Relaxed structures: Pd3Nb6S17Br

A second Br atom was put on S sites at different distances from the first, in Br-doped PdNb2S6. All runs used one cell of 27 atoms, in which the atoms and the lattice relaxed.

Pd3Nb6S17Br (Cm), relaxed in r2SCAN+D3(BJ):
{"group": "Cm", "cell": {"a": 11.966, "b": 9.876, "c": 10.07, "beta": 116.8}, "sites": [["Br", "2a", 0.2324, 0, 0.1187], ["Nb", "2a", 0.1823, 0.5, 0.2942], ["Nb", "2a", 0.3161, 0, 0.7069], ["Nb", "4b", 0.182, 0.1716, 0.2947], ["Nb", "4b", 0.3162, 0.3329, 0.7074], ["Pd", "2a", 0.4991, 0.5, 0.9948], ["Pd", "4b", 0.4998, 0.1689, 0.0016], ["S", "2a", 0.0135, 0, 0.2354], ["S", "2a", 0.1595, 0.5, 0.5408], ["S", "2a", 0.2852, 0.5, 0.8732], ["S", "2a", 0.3362, 0, 0.4599], ["S", "2a", 0.4863, 0.5, 0.7578], ["S", "4b", 0.0101, 0.3327, 0.2396], ["S", "4b", 0.1592, 0.1678, 0.539], ["S", "4b", 0.2178, 0.3348, 0.1323], ["S", "4b", 0.2819, 0.1672, 0.869], ["S", "4b", 0.3389, 0.3337, 0.4621], ["S", "4b", 0.4888, 0.1664, 0.7634]]}

Pd3Nb6S17Br (Cm), relaxed in rVV10:
{"group": "Cm", "cell": {"a": 12.056, "b": 9.984, "c": 10.23, "beta": 116.8}, "sites": [["Br", "2a", 0.235, 0, 0.1197], ["Nb", "2a", 0.1828, 0.5, 0.2944], ["Nb", "2a", 0.3159, 0, 0.7068], ["Nb", "4b", 0.1824, 0.1718, 0.2949], ["Nb", "4b", 0.3157, 0.3329, 0.7073], ["Pd", "2a", 0.4984, 0.5, 0.9945], ["Pd", "4b", 0, 0.3309, 0.0016], ["S", "2a", 0.0129, 0, 0.2353], ["S", "2a", 0.1578, 0.5, 0.5402], ["S", "2a", 0.2821, 0.5, 0.8713], ["S", "2a", 0.3375, 0, 0.4603], ["S", "2a", 0.4866, 0.5, 0.7578], ["S", "4b", 0.0097, 0.3328, 0.2397], ["S", "4b", 0.1577, 0.1678, 0.5383], ["S", "4b", 0.2204, 0.3348, 0.134], ["S", "4b", 0.2797, 0.1671, 0.8675], ["S", "4b", 0.3405, 0.3337, 0.463], ["S", "4b", 0.4895, 0.1665, 0.7634]]}

Pd3Nb6S16Br2 (Cm), close pair, relaxed in r2SCAN+D3(BJ):
{"group": "Cm", "cell": {"a": 12.064, "b": 9.885, "c": 10.096, "beta": 116.7}, "sites": [["Br", "2a", 0.224, 0, 0.1145], ["Br", "2a", 0.3602, 0, 0.4605], ["Nb", "2a", 0.1811, 0.5, 0.2937], ["Nb", "2a", 0.3191, 0, 0.7121], ["Nb", "4b", 0.1752, 0.179, 0.2898], ["Nb", "4b", 0.3166, 0.3336, 0.7079], ["Pd", "2a", 0.4941, 0.5, 0.993], ["Pd", "4b", 0.4996, 0.1695, 0.0036], ["S", "2a", 0.0157, 0, 0.2379], ["S", "2a", 0.1621, 0.5, 0.5416], ["S", "2a", 0.2817, 0.5, 0.8704], ["S", "2a", 0.4841, 0.5, 0.7568], ["S", "4b", 0.008, 0.3337, 0.2397], ["S", "4b", 0.1631, 0.1657, 0.5399], ["S", "4b", 0.2171, 0.3367, 0.1315], ["S", "4b", 0.2833, 0.1664, 0.8704], ["S", "4b", 0.3372, 0.3344, 0.4597], ["S", "4b", 0.4889, 0.1677, 0.7672]]}

Pd3Nb6S16Br2 (Cm), close pair, relaxed in rVV10:
{"group": "Cm", "cell": {"a": 12.143, "b": 10.003, "c": 10.257, "beta": 116.67}, "sites": [["Br", "2a", 0.2265, 0, 0.1157], ["Br", "2a", 0.3622, 0, 0.4613], ["Nb", "2a", 0.1822, 0.5, 0.2938], ["Nb", "2a", 0.3184, 0, 0.7123], ["Nb", "4b", 0.1753, 0.1799, 0.2896], ["Nb", "4b", 0.3159, 0.3336, 0.7078], ["Pd", "2a", 0.4933, 0.5, 0.9926], ["Pd", "4b", 0.4997, 0.1698, 0.0038], ["S", "2a", 0.0154, 0, 0.2379], ["S", "2a", 0.1611, 0.5, 0.5409], ["S", "2a", 0.2783, 0.5, 0.8683], ["S", "2a", 0.4843, 0.5, 0.7565], ["S", "4b", 0.0075, 0.3341, 0.24], ["S", "4b", 0.1618, 0.1657, 0.5393], ["S", "4b", 0.2198, 0.3368, 0.133], ["S", "4b", 0.2809, 0.1665, 0.8692], ["S", "4b", 0.3388, 0.3344, 0.4603], ["S", "4b", 0.4894, 0.1676, 0.7674]]}

Pd3Nb6S16Br2 (P1), middle pair, relaxed in r2SCAN+D3(BJ):
27
Lattice="-6.046 -4.9347 -0.0065 -6.0416 4.9297 -0.0164 4.5355 0.0111 -9.0133" pbc="T T T"
Pd -1.526 -1.637 -8.994
Pd -1.585 1.676 -9.021
Br -5.295 0.012 -7.968
S 0.419 1.644 -7.864
S 0.511 -1.627 -7.834
S -2.484 -1.653 -6.863
S -8.478 0.01 -6.921
S -2.485 1.652 -6.838
Nb -6.768 -1.63 -6.404
Nb -0.698 -0.044 -6.404
Nb -6.689 1.689 -6.384
Br -5.236 -3.292 -4.871
S -5.592 0.001 -4.903
S -5.567 3.288 -4.888
S -1.996 -3.274 -4.15
S -1.978 3.253 -4.153
S -1.977 0.026 -4.139
Nb -0.891 -1.654 -2.634
Nb -6.931 0.009 -2.649
Nb -0.873 1.649 -2.605
S 0.92 -0.015 -2.154
S -5.119 -1.628 -2.114
S -5.13 1.644 -2.149
S -8.068 -1.656 -1.181
S -8.118 1.65 -1.223
S -2.01 0.018 -1.141
Pd -6.04 4.912 -0.053

Pd3Nb6S16Br2 (P1), middle pair, relaxed in rVV10:
27
Lattice="-6.0875 -4.9929 0.005 -6.0826 4.9872 -0.0059 4.5832 0.0122 -9.1657" pbc="T T T"
Pd -1.58 1.698 -9.162
Pd -1.518 -1.657 -9.133
Br -5.288 0.013 -8.077
S 0.455 1.665 -7.975
S 0.555 -1.645 -7.947
S -2.495 -1.673 -6.965
S -8.532 0.013 -7.015
S -2.496 1.67 -6.938
Nb -6.804 -1.645 -6.494
Nb -0.684 -0.048 -6.505
Nb -6.715 1.711 -6.474
S -5.607 0 -4.969
S -5.578 3.326 -4.952
Br -5.237 -3.331 -4.93
S -2.009 -3.313 -4.218
S -1.995 0.026 -4.208
S -1.995 3.291 -4.221
Nb -0.899 -1.674 -2.675
Nb -6.977 0.009 -2.678
Nb -0.885 1.667 -2.644
S 0.933 -0.014 -2.191
S -5.154 1.664 -2.175
S -5.145 -1.649 -2.138
S -8.144 -1.675 -1.195
S -2.055 0.017 -1.172
S -8.195 1.669 -1.241
Pd -0.007 -0.018 -0.039

Pd3Nb6S16Br2 (P1), far pair, relaxed in r2SCAN+D3(BJ):
27
Lattice="-6.0425 -4.9382 -0.0033 -6.0403 4.9357 -0.0087 4.5421 0.0059 -9.0138" pbc="T T T"
Pd -1.453 1.673 -8.995
Br -5.279 0.01 -7.958
S 0.529 -1.627 -7.842
S 0.562 1.631 -7.804
S -2.448 -1.632 -6.894
S -8.42 0 -6.933
S -2.441 1.661 -6.857
Nb -6.681 -1.698 -6.373
Nb -0.64 0.013 -6.376
Nb -6.683 1.714 -6.418
S -5.58 -3.297 -4.858
S -5.616 0.031 -4.885
S -5.599 3.276 -4.86
Br -2.327 -3.29 -4.151
S -2.017 0.004 -4.117
S -2.002 3.277 -4.131
Nb -0.846 -1.597 -2.598
Nb -6.872 -0.059 -2.606
Nb -0.884 1.644 -2.631
S 0.947 0.003 -2.192
S -5.104 1.645 -2.167
S -5.085 -1.651 -2.144
S -8.064 -1.664 -1.176
S -7.988 1.644 -1.152
S -2.015 0.005 -1.145
Pd 0.017 -0.009 -0.066
Pd -6.038 -1.661 -0.008

Pd3Nb6S16Br2 (P1), far pair, relaxed in rVV10:
27
Lattice="-6.0843 -4.9955 0.01 -6.0825 4.9936 0.0037 4.5931 0.0065 -9.1693" pbc="T T T"
Pd -1.439 1.695 -9.136
Br -5.267 0.011 -8.066
S 0.577 -1.644 -7.959
S 0.61 1.651 -7.915
S -2.453 -1.65 -6.999
S -8.466 0.002 -7.027
S -2.449 1.679 -6.96
Nb -6.708 -1.72 -6.461
Nb -0.621 0.015 -6.478
Nb -6.705 1.741 -6.509
S -5.602 -3.335 -4.916
S -5.635 0.033 -4.949
S -5.617 3.314 -4.92
Br -2.361 -3.329 -4.22
S -2.04 0.003 -4.184
S -2.025 3.315 -4.197
Nb -0.897 1.662 -2.672
Nb -0.85 -1.61 -2.637
Nb -6.916 -0.064 -2.633
S -5.109 -1.672 -2.168
S 0.964 0.006 -2.23
S -5.126 1.665 -2.191
S -8.14 -1.683 -1.189
S -2.059 0.004 -1.175
S -8.056 1.663 -1.166
Pd 0.011 -0.01 -0.069
Pd -6.077 -1.682 0.005
